Crystal record: CsKS (P42/mmc)

This crystal was modelled from CsRbS (P42/mmc) by replacing Rb by K.

Method
VASP relaxed the cell in HSE06, with PBE PAW potentials (S, K_sv, Cs_sv), a 450 eV cutoff, Gaussian smearing of 0.02 eV, 25% exact exchange screened at 0.2 1/Å, and energies, forces and stresses corrected to twice the k-points along each axis by r2SCAN's change. That geometry also served for mBJ (VASP). A copy was also relaxed with r2SCAN (VASP) and the machine-learned potential PET-OMAD-S.

Computing times, on virtual CPUs of a shared AMD EPYC server
Method | k-points | One run
HSE06 (VASP) | 3×3×2 | 5.9 min on 2 CPUs
r2SCAN (VASP) | 5×5×3 | 2 min on 1 CPU
mBJ (VASP) | 5×5×3 | 4 min on 1 CPU
M08-SO (VASP) | 3×3×2 | 2.9 min on 4 CPUs
PET-OMAD-S | n/a | under 1 s on 1 CPU
One run is the wall time to compute the 6-atom cell from scratch, at fixed geometry with those k-points, plus any analysis of its bands, orbitals and charges, which differs between methods. Semilocal runs correct the energies, forces and stresses of HSE06 (VASP) for a coarse k-mesh, and a single run's time leaves them out.

The formation energy's elemental references include the S8 molecule. The HSE06 k-mesh is coarse, which can put its gap about 0.05 eV off.

Structure
{"space_group": "P42/mmc (No. 131)", "abc_angstrom": [5.559, 5.559, 7.861], "angles": [90, 90, 90], "sites": [["S", "2c", 0, 0.5, 0], ["K", "2f", 0.5, 0.5, 0.25], ["Cs", "2e", 0, 0, 0.25]]}

Properties
Property | Method and value
Band gap (eV) | HSE06 gives 2.63, r2SCAN gives 2.06, mBJ gives 4.21
Formation energy (eV/atom) | HSE06 gives −1.063, r2SCAN gives −1.197, PET-OMAD-S gives −1.043
Volume per atom (Å³) | HSE06 gives 40.48, r2SCAN gives 40.44, PET-OMAD-S gives 38.57
Bulk modulus (GPa) | PET-OMAD-S gives 17
Harmonic-mean electron mass (m_e) | r2SCAN gives 0.376, mBJ gives 0.505
Harmonic-mean hole mass (m_e) | r2SCAN gives 2.03, mBJ gives 2.65
Shear modulus (GPa) | PET-OMAD-S gives 2

In HSE06 the gap is indirect.

Stability
At 0 K, HSE06 finds no imaginary vibration at the zone centre.